Computed properties of MgCdHg2S4 (Pmm2)

MgCdHg2S4 was modelled from MgCdHg2Se4 (Pmm2; itself made from CdHgSe2 by substitution) by replacing Se by S.

Method
r2SCAN: meta-GGA DFT (VASP), gave the structure
HSE06@PBE: hybrid DFT (GPAW), at the r2SCAN geometry
PBE: plane-wave DFT (GPAW), relaxed for itself
PET-MAD-S 1.6: machine-learned potential, relaxed for itself

Computing times, on virtual CPUs of a shared server
Method | k-points | One run
r2SCAN (VASP) | 6×3×4 | not given
r2SCAN (GPAW) | 6×3×4 | 3.7 min on 4 CPUs
PBE (GPAW) | 6×3×4 | 1.8 min on 2 CPUs
GLLB-SC (GPAW) | 6×3×4 | 1.7 min on 2 CPUs
HSE06@PBE (GPAW) | 3×2×2 | 76 s on 2 CPUs
PET-MAD-S 1.6 | n/a | under 1 s on 1 CPU
One run is the wall time to compute the 8-atom cell from scratch, at fixed geometry with those k-points, plus any analysis of its bands, orbitals and charges, which differs between methods.

Spin-orbit coupling is left out of the properties listed below, though the crystal holds Hg. The formation energy's elemental references include the S8 molecule.

Structure
Orthorhombic, Pmm2 (No. 25), with a = 4.154 Å, b = 8.300 Å, c = 5.803 Å
Mg 1c (1/2, 0, 0.498)
S 2h (1/2, 0.242, 0.739), 1a (0, 0, 0.273), 1b (0, 1/2, 0.249)
Cd 1d (1/2, 1/2, 0.502)
Hg 2g (0, 0.244, 0.000)

Mg has 4 S at 2.45 to 2.46 Å; Cd has 4 S at 2.54 to 2.55 Å; Hg has 4 S at 2.57 Å.

Stability
At 0 K, PET-MAD-S 1.6 finds no imaginary vibration in a supercell of 32 atoms.

Properties
Property | r2SCAN | HSE06@PBE | PBE | PET-MAD-S 1.6
Band gap (eV) | 1.05 | 1.61 | 0.69 | n/a
Formation energy (eV/atom) | −0.704 | n/a | −0.612 | −0.734
Volume per atom (Å³) | 25.01 | n/a | 25.68 | 25.05
Bulk modulus (GPa) | n/a | n/a | n/a | 57
Harmonic-mean electron mass (m_e) | 0.133 | n/a | 0.102 | n/a
Harmonic-mean hole mass (m_e) | 0.32 | n/a | 0.27 | n/a

In r2SCAN the gap is direct; the valence edge is mainly S p; the conduction edge is mainly Hg s and S s.